Relaxed structures: Fe2CoNi

In Fe2CoNi, every Ni atom was replaced by Mn or Pd. Each began in the structure of Fe2CoNi, and the atoms and the lattice relaxed within its symmetry.

Fe2CoNi (P4/mmm), spin-polarized, relaxed in LDA (SIESTA):
{"group": "P4/mmm", "cell": {"a": 3.437, "c": 3.426}, "sites": [["Co", "1d", 0.5, 0.5, 0.5], ["Fe", "2f", 0, 0.5, 0], ["Ni", "1b", 0, 0, 0.5]]}

Fe2CoMn (P4/mmm), spin-polarized, relaxed in PBEsol (VASP):
{"group": "P4/mmm", "cell": {"a": 3.421, "c": 3.399}, "sites": [["Co", "1d", 0.5, 0.5, 0.5], ["Fe", "2f", 0, 0.5, 0], ["Mn", "1b", 0, 0, 0.5]]}

Fe2CoMn (P4/mmm), spin-polarized, relaxed in LDA (SIESTA):
{"group": "P4/mmm", "cell": {"a": 3.393, "c": 3.374}, "sites": [["Co", "1d", 0.5, 0.5, 0.5], ["Fe", "2f", 0, 0.5, 0], ["Mn", "1b", 0, 0, 0.5]]}

Fe2CoPd (P4/mmm), spin-polarized, relaxed in LDA (SIESTA):
{"group": "P4/mmm", "cell": {"a": 3.623, "c": 3.544}, "sites": [["Co", "1d", 0.5, 0.5, 0.5], ["Fe", "2f", 0, 0.5, 0], ["Pd", "1b", 0, 0, 0.5]]}

Fe2CoPd (P4/mmm), held on the lattice of Fe2CoNi, spin-polarized, relaxed in PBEsol (VASP):
{"group": "P4/mmm", "cell": {"a": 3.565, "c": 3.398}, "sites": [["Co", "1d", 0.5, 0.5, 0.5], ["Fe", "2f", 0, 0.5, 0], ["Pd", "1b", 0, 0, 0.5]]}

Fe2CoPd (P4/mmm), held on the lattice of Fe2CoNi, spin-polarized, relaxed in LDA (SIESTA):
{"group": "P4/mmm", "cell": {"a": 3.437, "c": 3.425}, "sites": [["Co", "1d", 0.5, 0.5, 0.5], ["Fe", "2f", 0, 0.5, 0], ["Pd", "1b", 0, 0, 0.5]]}
